Trigonal AgSbBr4 from first principles

This crystal was derived from AgSbI4 (P3m1; itself made from CrI2 by substitution) by replacing I by Br.

Method
Our DFT code relaxed the cell in PBE+D3(BJ), with our DFT code's soft PAW datasets, plane waves to 420 eV, Gaussian smearing of 0.1 eV. That geometry also served for the hybrid HSE06 (VASP) and r2SCAN+rVV10 (VASP).

Computing times, on virtual CPUs of a shared Intel Xeon (Granite Rapids) server
Method | k-points | One run
PBE+D3(BJ) (our DFT code) | 7×7×2 | 40 s on 1 CPU
r2SCAN+rVV10 (VASP) | 7×7×2 | not given
HSE06 (VASP) | 4×4×1 | not given
One run is the wall time to compute the 6-atom cell from scratch, at fixed geometry with those k-points, plus any analysis of its bands, orbitals and charges, which differs between methods.

The cell's proportions changed by 46% as it relaxed. A machine-learned potential finds that this structure, once disturbed, distorts and gains at least 134 meV per atom. The formation energy's elemental references include the Br2 molecule. In PBE+D3(BJ), the conduction edge lies off the points of symmetry and was only roughly located, which at times puts the electron mass 10% or more off.

Structure
data_AgSbBr4
_symmetry_space_group_name_H-M 'P3m1'
_symmetry_Int_Tables_number 156
_cell_length_a 4.791
_cell_length_b 4.791
_cell_length_c 9.397
_cell_angle_alpha 90
_cell_angle_beta 90
_cell_angle_gamma 120
loop_
_atom_site_label
_atom_site_fract_x
_atom_site_fract_y
_atom_site_fract_z
Ag1 0.3333 0.6667 0.0545
Sb1 0.6667 0.3333 0.5849
Br1 0 0 0.0329
Br2 0 0 0.5063
Br3 0.6667 0.3333 0.3069
Br4 0.3333 0.6667 0.7365

Properties
Property | Method and value
Band gap (eV) | PBE+D3(BJ) gives 1.13, HSE06 gives 1.92, r2SCAN+rVV10 gives 1.23
Formation energy (eV/atom) | PBE+D3(BJ) gives −0.507
Volume per atom (Å³) | PBE+D3(BJ) gives 31.13
Harmonic-mean electron mass (m_e) | PBE+D3(BJ) gives 2.168

In PBE+D3(BJ) the gap is nearly direct; the valence edge is mainly Br p and Ag d; the conduction edge is mainly Sb p and Br p. LDA in the program VASP disagrees on the harmonic-mean electron mass, giving 1.188 m_e. Local-orbital LDA in the program CP2K disagrees on the harmonic-mean electron mass, giving 1.286 m_e.

Stability
At 0 K, PBE+D3(BJ) finds it unstable against strain.